Crystal record: RuNiPt4 (Amm2)

RuNiPt4 was modelled from RuNi5 (Amm2) by replacing 80% of the Ni by Pt in an ordered pattern.

How was it computed?
The geometry is from r2SCAN (500 eV cutoff) under symmetry constraints. Values from PBEsol and the machine-learned potential SevenNet-0 follow a separate relaxation.

Computing times, on virtual CPUs of a shared Intel Xeon server
Method | k-points | One run
r2SCAN | 16×10×16 | 3.1 min on 16 CPUs
PBEsol | 16×10×16 | 4 min on 6 CPUs
SevenNet-0 | n/a | under 1 s on 1 CPU
PBEsol+DMFT (w2dynamics) | 14×8×14 | not given
One run is the wall time to compute the 6-atom cell from scratch, at fixed geometry with those k-points, plus any analysis of its bands, orbitals and charges, which differs between methods. DMFT's k-points and times are for primitive cells, which can have fewer atoms, and one run covers its bands and all the iterations of its loop.

r2SCAN tends to overstate a metal's moments. The density of states is a broadened average over interpolated bands, and can be 20% or more from the value at the Fermi level itself. Bulk RuNiPt4 was computed with parallel spins. At its relaxed geometry under PBEsol, the lower of two antiparallel starts ends within 15 meV per magnetic atom, so the true order is left open. That test may not hold for r2SCAN, which finds much larger moments.

Where are the atoms?
Orthorhombic, Amm2 (No. 38), with a = 4.546 Å, b = 2.725 Å, c = 14.104 Å
Pt 2a (0, 0, 0.9960), 2a (0, 0, 0.6742), 2b (1/2, 0, 0.7797), 2b (1/2, 0, 0.4482)
Ni 2a (0, 0, 0.3368)
Ru 2b (1/2, 0, 0.1142)

What is known of its stability?
At 0 K, SevenNet-0 finds it unstable, with imaginary vibration in a supercell of 48 atoms (down to 109i cm⁻¹). Its r2SCAN energy of mixing from RuNi5 and RuPt5 in the Amm2 structure is −82 meV/atom.

What does the calculation predict?
Property | r2SCAN | PBEsol | SevenNet-0
Formation energy (eV/atom) | 0.012 | 0.051 | 0.019
Spin moment per atom (μB) | 0.63 | 0.25 | n/a
Volume per atom (Å³) | 14.56 | 14.13 | 14.60
Bulk modulus (GPa) | n/a | n/a | 234
Density of states within 0.4 eV of E_F (states/eV per atom) | 1.01 | 1.61 | n/a

It has no band gap in r2SCAN, and the states at the Fermi level are mainly Pt d and Ru d. Dynamical mean-field theory (PBEsol+DMFT in w2dynamics; U = 8.5 eV and J = 0.93 eV on Ni d; U = 4.7 eV and J = 0.62 eV on Ru d) describes the paramagnet at 600 K. Such results depend on U and J. The paramagnet is a Fermi liquid. It has a mass enhancement of 1.4 and no large unscreened d moment.